ScInBN3 (P-3m1)

ScInBN3 was built from ScAlBN3 (P-3m1; itself made from AlN by substitution) by replacing Al by In.

r2SCAN: meta-GGA DFT (VASP), gave the structure
PBEsol: plane-wave DFT (VASP), relaxed for itself
PET-OMat-S: machine-learned potential, relaxed for itself

Computing times, on virtual CPUs of a shared server
Method | k-points | One run
r2SCAN (VASP) | 11×11×3 | not given
r2SCAN (GPAW) | 11×11×3 | 6 min on 8 CPUs
PBEsol (VASP) | 11×11×3 | not given
LAK (VASP) | 11×11×3 | not given
HSE06 (VASP) | 6×6×2 | not given
PET-OMat-S | n/a | under 1 s on 1 CPU
One run is the wall time to compute the 12-atom cell from scratch, at fixed geometry with those k-points, plus any analysis of its bands, orbitals and charges, which differs between methods.

An atom moved by 0.8 Å as the cell relaxed, so its bonds may not be those that it was built with. A machine-learned potential finds that this structure, once disturbed, distorts and gains at least 551 meV per atom. The density of states is a broadened average over interpolated bands, and can be 20% or more from the value at the Fermi level itself. The orbitals' densities at the program's own Fermi level add up to more than the r2SCAN density of states. Two such values in three are over 10% too low, and some by half.

Method | Formation energy (eV/atom) | Volume per atom (Å³) | Density of states within 0.4 eV of E_F (states/eV per atom)
r2SCAN | −0.200 | 12.81 | 0.18
PBEsol | −0.190 | 12.47 | 0.19
PET-OMat-S | −0.097 | 13.08 | n/a

It has no band gap in r2SCAN, and the states at the Fermi level are mainly N p.

At 0 K, PET-OMat-S finds it unstable, with imaginary vibration at the zone centre (down to 416i cm⁻¹).

{"space_group": "P-3m1 (No. 164)", "abc_angstrom": [3.713, 3.713, 12.876], "angles": [90, 90, 120], "sites": [["B", "2d", 0.3333, 0.6667, 0.2183], ["N", "2d", 0.6667, 0.3333, 0.2315], ["N", "2d", 0.3333, 0.6667, 0.1001], ["N", "2d", 0.3333, 0.6667, 0.3435], ["In", "2d", 0.6667, 0.3333, 0.391], ["Sc", "2d", 0.6667, 0.3333, 0.0865]]}